Trigonal TiPt2Se6 from first principles

The starting structure is that of PtSe2 (P-3m1), with 1/3 of the Pt replaced by Ti in one ordered arrangement.

Method
We optimised the atoms and lattice with plane-wave HSE06+D3 in VASP, keeping the symmetry. We then ran MS-B86bl (VASP) on the result. For comparison we relaxed it with r2SCAN+D3(BJ) (VASP) and rev-vdW-DF2 (VASP).

Computing times, on virtual CPUs of a shared AMD EPYC server
Method | k-points | One run
HSE06+D3 (VASP) | 3×3×3 | 7 min on 16 CPUs
rev-vdW-DF2 (VASP) | 7×7×7 | 2.2 min on 8 CPUs
r2SCAN+D3(BJ) (VASP) | 7×7×7 | 4.3 min on 4 CPUs
MS-B86bl (VASP) | 7×7×7 | 3.4 min on 4 CPUs
One run is the wall time to compute the 9-atom cell from scratch, at fixed geometry with those k-points, plus any analysis of its bands, orbitals and charges, which differs between methods. Semilocal runs correct the energies, forces and stresses of HSE06+D3 (VASP) for a coarse k-mesh, and a single run's time leaves them out.

A machine-learned potential finds that this structure, once disturbed, distorts and gains at least 18 meV per atom. Spin-orbit coupling is left out of the properties listed below, though the crystal holds Pt. HSE06+D3 (VASP): In tests on layered crystals, this functional mostly had a layer's own lattice within 1%, but put the layers 2 to 3% too far apart. MS-B86bl is a meta-GGA “made simple”, meant for molecules on metals. MS-B86bl typically makes a semiconductor's gap 0.8 eV too narrow. The HSE06+D3 k-mesh is coarse, which can put its gap about 0.05 eV off. The density of states is a broadened average over interpolated bands, and can be 20% or more from the value at the Fermi level itself.

Structure
{"space_group": "R-3 (No. 148, hexagonal axes)", "abc_angstrom": [6.247, 6.247, 17.744], "angles": [90, 90, 120], "sites": [["Ti", "3b", 0, 0, 0.5], ["Se", "18f", 0.3317, 0.0052, 0.2466], ["Pt", "6c", 0, 0, 0.1661]]}

Properties
Property | HSE06+D3 | r2SCAN+D3(BJ) | MS-B86bl | rev-vdW-DF2
Band gap (eV) | 1.10 | 0.50 | 0.70 | 0.00
Formation energy (eV/atom) | n/a | −0.662 | n/a | −0.557
Volume per atom (Å³) | 22.21 | 22.04 | n/a | 21.78
Density of states within 0.4 eV of E_F (states/eV per atom) | n/a | n/a | n/a | 0.58

In HSE06+D3 the gap is indirect. The tight-binding model GFN1-xTB has no result, as it relaxes the crystal to another structure.